Relaxed structures: TaRu3

In TaRu3, every Ru atom was replaced by Co, Ag or Ir. Each began in the structure of TaRu3, and the atoms and the lattice relaxed within its symmetry.

TaAg3 (Pm-3m), relaxed in PBE (VASP):
{"group": "Pm-3m", "cell": {"a": 4.165}, "sites": [["Ag", "3d", 0, 0, 0.5], ["Ta", "1b", 0.5, 0.5, 0.5]]}
